Relaxed structures: Ca3Bi2

In Ca3Bi2, every Bi atom was replaced by N, P or As. Each began in the structure of Ca3Bi2, and the atoms and the lattice relaxed within its symmetry.

Ca3Bi2 (P-3m1), relaxed in PBEsol (our DFT code):
{"group": "P-3m1", "cell": {"a": 5.308, "c": 6.92}, "sites": [["Bi", "2d", "1/3", "2/3", 0.7888], ["Ca", "1a", 0, 0, 0], ["Ca", "2d", "1/3", "2/3", 0.3196]]}

Ca3Bi2 (P-3m1), relaxed in r2SCAN (GPAW) (doubtful: it relaxed to a cell whose proportions differ from the given one's by over 8%):
{"group": "P-3m1", "cell": {"a": 5.206, "c": 7.647}, "sites": [["Bi", "2d", "1/3", "2/3", 0.7777], ["Ca", "1a", 0, 0, 0], ["Ca", "2d", "1/3", "2/3", 0.3419]]}

Ca3N2 (P-3m1), relaxed in PBEsol (our DFT code):
{"group": "P-3m1", "cell": {"a": 3.835, "c": 6.618}, "sites": [["Ca", "1a", 0, 0, 0], ["Ca", "2d", "1/3", "2/3", 0.3384], ["N", "2d", "1/3", "2/3", 0.766]]}

Ca3P2 (P-3m1), relaxed in PBEsol (our DFT code):
{"group": "P-3m1", "cell": {"a": 4.7, "c": 6.596}, "sites": [["Ca", "1a", 0, 0, 0], ["Ca", "2d", "1/3", "2/3", 0.3294], ["P", "2d", "1/3", "2/3", 0.7773]]}

Ca3As2 (P-3m1), relaxed in PBEsol (our DFT code):
{"group": "P-3m1", "cell": {"a": 4.835, "c": 6.677}, "sites": [["As", "2d", "1/3", "2/3", 0.7799], ["Ca", "1a", 0, 0, 0], ["Ca", "2d", "1/3", "2/3", 0.3273]]}

Ca3As2 (P-3m1), relaxed in r2SCAN (GPAW) (doubtful: it relaxed to a cell whose proportions differ from the given one's by over 8%):
{"group": "P-3m1", "cell": {"a": 4.793, "c": 7.174}, "sites": [["As", "2d", "1/3", "2/3", 0.7714], ["Ca", "1a", 0, 0, 0], ["Ca", "2d", "1/3", "2/3", 0.3402]]}
